Crystal record: Sn5Pb3Si2 (Cm)

This crystal was modelled from Sn5Ge3Si2 (Cm; itself made from Ge by substitution) by replacing Ge by Pb.

Method
The geometry is from r2SCAN (our DFT code, 500 eV cutoff) under symmetry constraints. Values from the machine-learned potential PET-MAD-S 1.6 follow a separate relaxation.

Computing times, on virtual CPUs of a shared AMD EPYC server
Method | k-points | One run
r2SCAN (our DFT code) | 8×8×8 | 5.1 min on 2 CPUs
r2SCAN (VASP) | 8×8×8 | not given
TASK (VASP) | 8×8×8 | not given
r2SCAN+SOC (our DFT code) | 8×8×8 | 4.6 min on 8 CPUs
HISS (our DFT code) | 5×5×5 | 83 s on 8 CPUs
HSE06 (our DFT code) | 8×8×8 | 2.9 min on 16 CPUs
PET-MAD-S 1.6 | n/a | under 1 s on 1 CPU
One run is the wall time to compute the 10-atom cell from scratch, at fixed geometry with those k-points, plus any analysis of its bands, orbitals and charges, which differs between methods.

The density of states is a broadened average over interpolated bands, and can be 20% or more from the value at the Fermi level itself.

Properties
Formation energy (eV/atom): r2SCAN gives 0.177, PET-MAD-S 1.6 gives 0.178
Volume per atom (Å³): r2SCAN gives 33.56, PET-MAD-S 1.6 gives 33.63
Bulk modulus (GPa): PET-MAD-S 1.6 gives 43
Density of states at E_F (states/eV per atom): r2SCAN gives 0.10

It has no band gap in r2SCAN, and the states at the Fermi level are mainly Sn p and Pb p. It has none in HSE06 either. Local-orbital LDA in the program CP2K disagrees on the volume per atom, giving 31.01 Å³.

Stability
At 0 K, PET-MAD-S 1.6 finds no imaginary vibration in a supercell of 40 atoms. In r2SCAN it is unstable against its elements.

Structure
The crystal is monoclinic, Cm (No. 8), with a = 15.090 Å, b = 4.531 Å, c = 11.218 Å, β = 119.0°. Its sites are Si 2a (0.8069, 0, 0.2094), 2a (0.5970, 0, 0.3953); Pb 2a (0.0100, 0, 0.0169), 2a (0.3907, 0, 0.5829), 2a (0.7972, 0, 0.9629); Sn 2a (0.6226, 0, 0.1793), 2a (0.4036, 0, 0.3312), 2a (0.1820, 0, 0.5301), 2a (0.9955, 0, 0.7502), 2a (0.1945, 0, 0.7918).